Relaxed structures: KPbF2Br

Films of KPbF2Br were cut with (100) or (110) faces. Each has the bulk's composition, and bare surfaces. Indices refer to the conventional cell of the ordered crystal (Cmcm). On the tetragonal axes of the simpler crystal in which K and Pb aren't told apart, (100) is of the type {110} and (110) is of the type {112}. The in-plane lattice was held at the bulk's, and all atoms relaxed.

KPbF2Br (Cmcm), relaxed in PBEsol:
{"group": "Cmcm", "cell": {"a": 5.942, "b": 12.986, "c": 5.747}, "sites": [["Br", "4c", 0, 0.2453, 0.25], ["F", "8e", 0.2242, 0.5, 0], ["K", "4c", 0, 0.1103, 0.75], ["Pb", "4c", 0, 0.3994, 0.75]]}

KPbF2Br (Cmcm), relaxed in r2SCAN:
{"group": "Cmcm", "cell": {"a": 5.994, "b": 13.053, "c": 5.791}, "sites": [["Br", "4c", 0, 0.2452, 0.25], ["F", "8e", 0.2224, 0.5, 0], ["K", "4c", 0, 0.1098, 0.75], ["Pb", "4c", 0, 0.4005, 0.75]]}

The (100) surface of KPbF2Br (Cmcm), 8.9 Å film, relaxed in HSE06:
30
Lattice="5.8135 0 0 0 13.2822 0 0 0 21.6117" pbc="T T F"
F 0 0 6.413
F 2.907 0 6.413
Pb 1.453 1.205 7.626
Pb 4.36 12.077 7.626
Br 4.36 3.638 7.855
Br 1.453 9.644 7.855
K 1.453 5.054 8.029
K 4.36 8.228 8.029
F 0 0 9.049
F 2.907 0 9.049
F 0 6.641 9.458
F 2.907 6.641 9.458
K 4.36 1.41 10.806
Br 1.453 3.284 10.806
Pb 4.36 5.292 10.806
Pb 1.453 7.99 10.806
Br 4.36 9.998 10.806
K 1.453 11.872 10.806
F 0 6.641 12.154
F 2.907 6.641 12.154
F 0 0 12.563
F 2.907 0 12.563
K 1.453 5.054 13.583
K 4.36 8.228 13.583
Br 4.36 3.638 13.757
Br 1.453 9.644 13.757
Pb 1.453 1.205 13.986
Pb 4.36 12.077 13.986
F 0 0 15.199
F 2.907 0 15.199

The (100) surface of KPbF2Br (Cmcm), 8.9 Å film, relaxed in PBEsol:
30
Lattice="5.7448 0 0 0 12.9881 0 0 0 21.6117" pbc="T T F"
F 0 0 6.45
F 2.872 0 6.45
Pb 1.436 1.206 7.689
Pb 4.309 11.782 7.689
Br 4.309 3.473 7.958
Br 1.436 9.515 7.958
K 1.436 4.915 8.069
K 4.309 8.073 8.069
F 0 0 9.109
F 2.872 0 9.109
F 0 6.494 9.444
F 2.872 6.494 9.444
K 4.309 1.403 10.806
Br 1.436 3.212 10.806
Pb 4.309 5.136 10.806
Pb 1.436 7.853 10.806
Br 4.309 9.776 10.806
K 1.436 11.585 10.806
F 0 6.494 12.168
F 2.872 6.494 12.168
F 0 0 12.503
F 2.872 0 12.503
K 1.436 4.915 13.542
K 4.309 8.073 13.542
Br 4.309 3.473 13.654
Br 1.436 9.515 13.654
Pb 1.436 1.206 13.923
Pb 4.309 11.782 13.923
F 0 0 15.161
F 2.872 0 15.161

The (100) surface of KPbF2Br (Cmcm), 8.9 Å film, relaxed in r2SCAN:
30
Lattice="5.791 0 0 0 13.0526 0 0 0 21.6117" pbc="T T F"
F 0 0 6.441
F 2.896 0 6.441
Pb 1.448 1.209 7.662
Pb 4.343 11.844 7.662
Br 4.343 3.532 7.879
Br 1.448 9.521 7.879
K 1.448 4.963 8.029
K 4.343 8.09 8.029
F 0 0 9.082
F 2.896 0 9.082
F 0 6.526 9.456
F 2.896 6.526 9.456
K 4.343 1.395 10.806
Br 1.448 3.216 10.806
Pb 4.343 5.176 10.806
Pb 1.448 7.877 10.806
Br 4.343 9.837 10.806
K 1.448 11.658 10.806
F 0 6.526 12.155
F 2.896 6.526 12.155
F 0 0 12.53
F 2.896 0 12.53
K 1.448 4.963 13.582
K 4.343 8.09 13.582
Br 4.343 3.532 13.732
Br 1.448 9.521 13.732
Pb 1.448 1.209 13.95
Pb 4.343 11.844 13.95
F 0 0 15.17
F 2.896 0 15.17

The (110) surface of KPbF2Br (Cmcm), 10.8 Å film, relaxed in HSE06:
20
Lattice="7.2988 0 0 0 5.8135 0 0 0 22.6195" pbc="T T F"
K 6.064 4.36 6.565
Br 4.609 1.453 7.139
F 0.754 2.952 7.327
F 0.754 5.768 7.327
Pb 2.481 4.36 8.053
Pb 0.108 1.453 8.965
F 1.891 2.929 9.738
F 1.891 5.791 9.738
Br 5.528 4.36 9.922
K 3.88 1.453 10.728
K 1.196 4.36 11.892
Br 6.847 1.453 12.697
F 3.184 0.023 12.882
F 3.184 2.884 12.882
Pb 4.968 4.36 13.654
Pb 2.594 1.453 14.567
F 4.321 0.045 15.292
F 4.321 2.861 15.292
Br 0.466 4.36 15.48
K 6.31 1.453 16.054

The (110) surface of KPbF2Br (Cmcm), 10.8 Å film, relaxed in PBEsol:
20
Lattice="7.1419 0 0 0 5.7448 0 0 0 22.6195" pbc="T T F"
K 5.913 4.309 6.649
Br 4.454 1.436 7.28
F 0.732 2.908 7.359
F 0.732 5.709 7.359
Pb 2.457 4.309 8.104
Pb 0.075 1.436 9.026
F 1.852 2.893 9.796
F 1.852 5.724 9.796
Br 5.42 4.309 9.947
K 3.818 1.436 10.728
K 1.149 4.309 11.892
Br 6.689 1.436 12.672
F 3.115 0.02 12.824
F 3.115 2.852 12.824
Pb 4.891 4.309 13.593
Pb 2.51 1.436 14.515
F 4.235 0.035 15.261
F 4.235 2.837 15.261
Br 0.513 4.309 15.339
K 6.196 1.436 15.97

The (110) surface of KPbF2Br (Cmcm), 10.8 Å film, relaxed in r2SCAN:
20
Lattice="7.1812 0 0 0 5.791 0 0 0 22.6195" pbc="T T F"
K 5.913 4.343 6.62
Br 4.433 1.448 7.217
F 0.702 2.937 7.369
F 0.702 5.75 7.369
Pb 2.435 4.343 8.077
Pb 0.078 1.448 9.031
F 1.851 2.919 9.777
F 1.851 5.768 9.777
Br 5.425 4.343 9.957
K 3.824 1.448 10.721
K 1.169 4.343 11.899
Br 6.75 1.448 12.662
F 3.143 0.023 12.842
F 3.143 2.872 12.842
Pb 4.916 4.343 13.589
Pb 2.559 1.448 14.542
F 4.291 0.041 15.251
F 4.291 2.855 15.251
Br 0.561 4.343 15.402
K 6.262 1.448 16
